Relaxed structures: RhCu2Al3

In RhCu2Al3, every Rh atom was replaced by Ru, Ag or Ir. Each began in the structure of RhCu2Al3, and the atoms and the lattice relaxed within its symmetry.

RhCu2Al3 (P-3m1), relaxed in rev-vdW-DF2 (VASP):
{"group": "P-3m1", "cell": {"a": 4.208, "c": 5.182}, "sites": [["Al", "1b", 0, 0, 0.5], ["Al", "2d", "1/3", "2/3", 0.8284], ["Cu", "2d", "1/3", "2/3", 0.3218], ["Rh", "1a", 0, 0, 0]]}

RhCu2Al3 (P-3m1), relaxed in mBEEF (VASP):
{"group": "P-3m1", "cell": {"a": 4.173, "c": 5.146}, "sites": [["Al", "1b", 0, 0, 0.5], ["Al", "2d", "1/3", "2/3", 0.8311], ["Cu", "2d", "1/3", "2/3", 0.3246], ["Rh", "1a", 0, 0, 0]]}

RhCu2Al3 (P-3m1), relaxed in r2SCAN+SOC (our DFT code):
{"group": "P-3m1", "cell": {"a": 4.185, "c": 5.159}, "sites": [["Al", "1b", 0, 0, 0.5], ["Al", "2d", "1/3", "2/3", 0.8283], ["Cu", "2d", "1/3", "2/3", 0.3216], ["Rh", "1a", 0, 0, 0]]}

RhCu2Al3 (P-3m1), relaxed in HSE03+SOC (our DFT code):
{"group": "P-3m1", "cell": {"a": 4.204, "c": 5.175}, "sites": [["Al", "1b", 0, 0, 0.5], ["Al", "2d", "1/3", "2/3", 0.8319], ["Cu", "2d", "1/3", "2/3", 0.3216], ["Rh", "1a", 0, 0, 0]]}

RhCu2Al3 (P-3m1), relaxed in BLYP (SIESTA):
{"group": "P-3m1", "cell": {"a": 4.279, "c": 5.274}, "sites": [["Al", "1b", 0, 0, 0.5], ["Al", "2d", "1/3", "2/3", 0.8296], ["Cu", "2d", "1/3", "2/3", 0.3246], ["Rh", "1a", 0, 0, 0]]}

RuCu2Al3 (P-3m1), relaxed in rev-vdW-DF2 (VASP):
{"group": "P-3m1", "cell": {"a": 4.184, "c": 5.237}, "sites": [["Al", "1b", 0, 0, 0.5], ["Al", "2d", "1/3", "2/3", 0.8274], ["Cu", "2d", "1/3", "2/3", 0.311], ["Ru", "1a", 0, 0, 0]]}

RuCu2Al3 (P-3m1), relaxed in mBEEF (VASP):
{"group": "P-3m1", "cell": {"a": 4.151, "c": 5.191}, "sites": [["Al", "1b", 0, 0, 0.5], ["Al", "2d", "1/3", "2/3", 0.8294], ["Cu", "2d", "1/3", "2/3", 0.3121], ["Ru", "1a", 0, 0, 0]]}

RuCu2Al3 (P-3m1), relaxed in r2SCAN+SOC (our DFT code):
{"group": "P-3m1", "cell": {"a": 4.164, "c": 5.207}, "sites": [["Al", "1b", 0, 0, 0.5], ["Al", "2d", "1/3", "2/3", 0.8276], ["Cu", "2d", "1/3", "2/3", 0.3113], ["Ru", "1a", 0, 0, 0]]}

RuCu2Al3 (P-3m1), relaxed in HSE03+SOC (our DFT code):
{"group": "P-3m1", "cell": {"a": 4.174, "c": 5.236}, "sites": [["Al", "1b", 0, 0, 0.5], ["Al", "2d", "1/3", "2/3", 0.8316], ["Cu", "2d", "1/3", "2/3", 0.3109], ["Ru", "1a", 0, 0, 0]]}

RuCu2Al3 (P-3m1), relaxed in BLYP (SIESTA):
{"group": "P-3m1", "cell": {"a": 4.255, "c": 5.335}, "sites": [["Al", "1b", 0, 0, 0.5], ["Al", "2d", "1/3", "2/3", 0.8286], ["Cu", "2d", "1/3", "2/3", 0.313], ["Ru", "1a", 0, 0, 0]]}

AgCu2Al3 (P-3m1), unstable to distortion according to a learned potential, relaxed in rev-vdW-DF2 (VASP):
{"group": "P-3m1", "cell": {"a": 4.318, "c": 5.356}, "sites": [["Ag", "1a", 0, 0, 0], ["Al", "1b", 0, 0, 0.5], ["Al", "2d", "1/3", "2/3", 0.804], ["Cu", "2d", "1/3", "2/3", 0.3193]]}

AgCu2Al3 (P-3m1), unstable to distortion according to a learned potential, relaxed in mBEEF (VASP):
{"group": "P-3m1", "cell": {"a": 4.292, "c": 5.244}, "sites": [["Ag", "1a", 0, 0, 0], ["Al", "1b", 0, 0, 0.5], ["Al", "2d", "1/3", "2/3", 0.8105], ["Cu", "2d", "1/3", "2/3", 0.3251]]}

AgCu2Al3 (P-3m1), unstable to distortion according to a learned potential, relaxed in r2SCAN+SOC (our DFT code):
{"group": "P-3m1", "cell": {"a": 4.29, "c": 5.301}, "sites": [["Ag", "1a", 0, 0, 0], ["Al", "1b", 0, 0, 0.5], ["Al", "2d", "1/3", "2/3", 0.808], ["Cu", "2d", "1/3", "2/3", 0.3245]]}

AgCu2Al3 (P-3m1), unstable to distortion according to a learned potential, relaxed in HSE03+SOC (our DFT code):
{"group": "P-3m1", "cell": {"a": 4.341, "c": 5.335}, "sites": [["Ag", "1a", 0, 0, 0], ["Al", "1b", 0, 0, 0.5], ["Al", "2d", "1/3", "2/3", 0.8086], ["Cu", "2d", "1/3", "2/3", 0.324]]}

AgCu2Al3 (P-3m1), unstable to distortion according to a learned potential, relaxed in HSE06 (our DFT code):
{"group": "P-3m1", "cell": {"a": 4.34, "c": 5.324}, "sites": [["Ag", "1a", 0, 0, 0], ["Al", "1b", 0, 0, 0.5], ["Al", "2d", "1/3", "2/3", 0.8088], ["Cu", "2d", "1/3", "2/3", 0.3241]]}

AgCu2Al3 (P-3m1), unstable to distortion according to a learned potential, relaxed in BLYP (SIESTA):
{"group": "P-3m1", "cell": {"a": 4.384, "c": 5.549}, "sites": [["Ag", "1a", 0, 0, 0], ["Al", "1b", 0, 0, 0.5], ["Al", "2d", "1/3", "2/3", 0.7942], ["Cu", "2d", "1/3", "2/3", 0.3132]]}

IrCu2Al3 (P-3m1), relaxed in rev-vdW-DF2 (VASP):
{"group": "P-3m1", "cell": {"a": 4.225, "c": 5.183}, "sites": [["Al", "1b", 0, 0, 0.5], ["Al", "2d", "1/3", "2/3", 0.8302], ["Cu", "2d", "1/3", "2/3", 0.3265], ["Ir", "1a", 0, 0, 0]]}

IrCu2Al3 (P-3m1), relaxed in mBEEF (VASP):
{"group": "P-3m1", "cell": {"a": 4.183, "c": 5.138}, "sites": [["Al", "1b", 0, 0, 0.5], ["Al", "2d", "1/3", "2/3", 0.8318], ["Cu", "2d", "1/3", "2/3", 0.3255], ["Ir", "1a", 0, 0, 0]]}

IrCu2Al3 (P-3m1), relaxed in r2SCAN+SOC (our DFT code):
{"group": "P-3m1", "cell": {"a": 4.202, "c": 5.157}, "sites": [["Al", "1b", 0, 0, 0.5], ["Al", "2d", "1/3", "2/3", 0.8296], ["Cu", "2d", "1/3", "2/3", 0.3241], ["Ir", "1a", 0, 0, 0]]}

IrCu2Al3 (P-3m1), relaxed in HSE03+SOC (our DFT code):
{"group": "P-3m1", "cell": {"a": 4.22, "c": 5.175}, "sites": [["Al", "1b", 0, 0, 0.5], ["Al", "2d", "1/3", "2/3", 0.8331], ["Cu", "2d", "1/3", "2/3", 0.324], ["Ir", "1a", 0, 0, 0]]}

IrCu2Al3 (P-3m1), relaxed in HSE06 (our DFT code):
{"group": "P-3m1", "cell": {"a": 4.217, "c": 5.175}, "sites": [["Al", "1b", 0, 0, 0.5], ["Al", "2d", "1/3", "2/3", 0.8329], ["Cu", "2d", "1/3", "2/3", 0.3231], ["Ir", "1a", 0, 0, 0]]}

IrCu2Al3 (P-3m1), relaxed in BLYP (SIESTA):
{"group": "P-3m1", "cell": {"a": 4.292, "c": 5.268}, "sites": [["Al", "1b", 0, 0, 0.5], ["Al", "2d", "1/3", "2/3", 0.833], ["Cu", "2d", "1/3", "2/3", 0.3318], ["Ir", "1a", 0, 0, 0]]}
